Crystal record: SrGa2TiO6 (P4/mmm)

SrGa2TiO6 was modelled from SrAl2TiO6 (P4/mmm; itself made from LaAlO3 by substitution) by replacing Al by Ga.

Method
The DFT code relaxed the cell in r2SCAN, with the DFT code's soft PAW datasets, plane waves to 500 eV, Gaussian smearing of 0.1 eV. That geometry also served for the hybrid HSE06. A copy was also relaxed with PBEsol and the machine-learned potential MACE-MPA-0.

Computing times, on virtual CPUs of a shared Intel Xeon (Granite Rapids) server
Method | k-points | One run
r2SCAN | 9×9×4 | 33 s on 1 CPU
PBEsol | 9×9×4 | 16 s on 1 CPU
r2SCAN (second run) | 9×9×4 | 55 s on 1 CPU
HSE06 | 5×5×3 | 48 s on 4 CPUs
MACE-MPA-0 | n/a | under 1 s on 1 CPU
One run is the wall time to compute the 10-atom cell from scratch, at fixed geometry with those k-points, plus any analysis of its bands, orbitals and charges, which differs between methods.

A machine-learned potential finds that this structure, once disturbed, distorts and gains at least 432 meV per atom.

Structure
The crystal is tetragonal (P4/mmm). Its primitive cell in extended XYZ format, in Å:
10
Lattice="3.7653 0 0 0 3.7653 0 0 0 7.5944" pbc="T T T"
O 1.883 0 6.012
O 0 1.883 6.012
O 0 0 0
O 1.883 0 1.582
O 0 1.883 1.582
O 0 0 3.797
Ga 0 0 5.73
Ga 0 0 1.864
Ti 1.883 1.883 0
Sr 1.883 1.883 3.797

Stability
At 0 K, MACE-MPA-0 finds it unstable, with imaginary vibration at the zone centre (down to 316i cm⁻¹).

Properties
Property | r2SCAN | HSE06 | PBEsol | MACE-MPA-0
Band gap (eV) | 0.50 | 1.19 | 0.35 | n/a
Formation energy (eV/atom) | −2.117 | n/a | −1.971 | −2.022
Volume per atom (Å³) | 10.77 | n/a | 10.75 | 11.22
Harmonic-mean electron mass (m_e) | 1.077 | n/a | 0.953 | n/a
Harmonic-mean hole mass (m_e) | 0.96 | n/a | 0.92 | n/a

In r2SCAN the gap is indirect.